Relaxed structures: Ti

In pure Ti, every Ti atom was replaced by Al, Zr or Hf. Each began in the structure of Ti, and the atoms and the lattice relaxed within its symmetry.

Hf (Fm-3m), relaxed in r2SCAN (GPAW):
{"group": "Fm-3m", "cell": {"a": 4.486}, "sites": [["Hf", "4a", 0, 0, 0]]}
